Tetragonal Nb4FeIr3 from first principles

Nb4FeIr3 was modelled from Hf4FeIr3 (I4/mmm) by replacing Hf by Nb.

The geometry is from PBEsol (our DFT code, 420 eV cutoff) under symmetry constraints. Values from the hybrid HSE06 (our DFT code), the machine-learned potential SevenNet-0 and r2SCAN (our DFT code) follow a separate relaxation.

Computing times, on virtual CPUs of a shared AMD EPYC server
Method | k-points | One run
PBEsol (our DFT code) | 8×8×8 | 49 s on 1 CPU
r2SCAN-L (VASP) | 8×8×8 | not given
r2SCAN (our DFT code) | 8×8×8 | 30 s on 1 CPU
HSE06 (our DFT code) | 7×7×7 | 44 s on 8 CPUs
SevenNet-0 | n/a | under 1 s on 1 CPU
PBEsol+DMFT (w2dynamics) | 10×10×10 | not given
One run is the wall time to compute the 8-atom cell from scratch, at fixed geometry with those k-points, plus any analysis of its bands, orbitals and charges, which differs between methods. DMFT's k-points and times are for primitive cells, which can have fewer atoms, and one run covers its bands and all the iterations of its loop.

The cell's proportions changed by 29% as it relaxed. The properties listed below are for a state with no moment on Fe. HSE06 tends to make a metal's bands too wide and its moments too large, so a GGA is often nearer to measurement. The density of states is a broadened average over interpolated bands, and can be 20% or more from the value at the Fermi level itself.

{"space_group": "I4/mmm (No. 139)", "abc_angstrom": [4.022, 4.022, 15.005], "angles": [90, 90, 90], "sites": [["Fe", "2a", 0, 0, 0], ["Nb", "8g", 0, 0.5, 0.121], ["Ir", "2b", 0, 0, 0.5], ["Ir", "4e", 0, 0, 0.2494]]}

At 0 K, PBEsol finds no imaginary vibration at the zone centre, though SevenNet-0 finds it unstable, with imaginary vibration at the zone centre (down to 43i cm⁻¹).

Property | PBEsol | HSE06 | SevenNet-0 | r2SCAN
Formation energy (eV/atom) | −0.365 | −0.279 | −0.322 | −0.331
Volume per atom (Å³) | 15.17 | 15.29 | 15.97 | 15.46
Bulk modulus (GPa) | 266 | n/a | 208 | 259
Density of states at E_F (states/eV per atom) | 1.01 | 0.80 | n/a | 0.99
Shear modulus (GPa) | 84 | n/a | 25 | 76
Debye temperature from elasticity (K) | 335 | n/a | 187 | 320
Highest phonon at Γ (cm⁻¹) | 259 | n/a | 178 | 256

It has no band gap in PBEsol, and the states at the Fermi level are mainly Nb d, Fe d and Ir d. It has none in HSE06 either. Dynamical mean-field theory (PBEsol+DMFT in w2dynamics; U = 6.6 eV and J = 0.82 eV on Fe d; U = 3 eV and J = 0.48 eV on Nb d) describes the paramagnet at 600 K. Such results depend on U and J. The paramagnet is a Fermi liquid. It has a mass enhancement of 1.2 and no large unscreened d moment.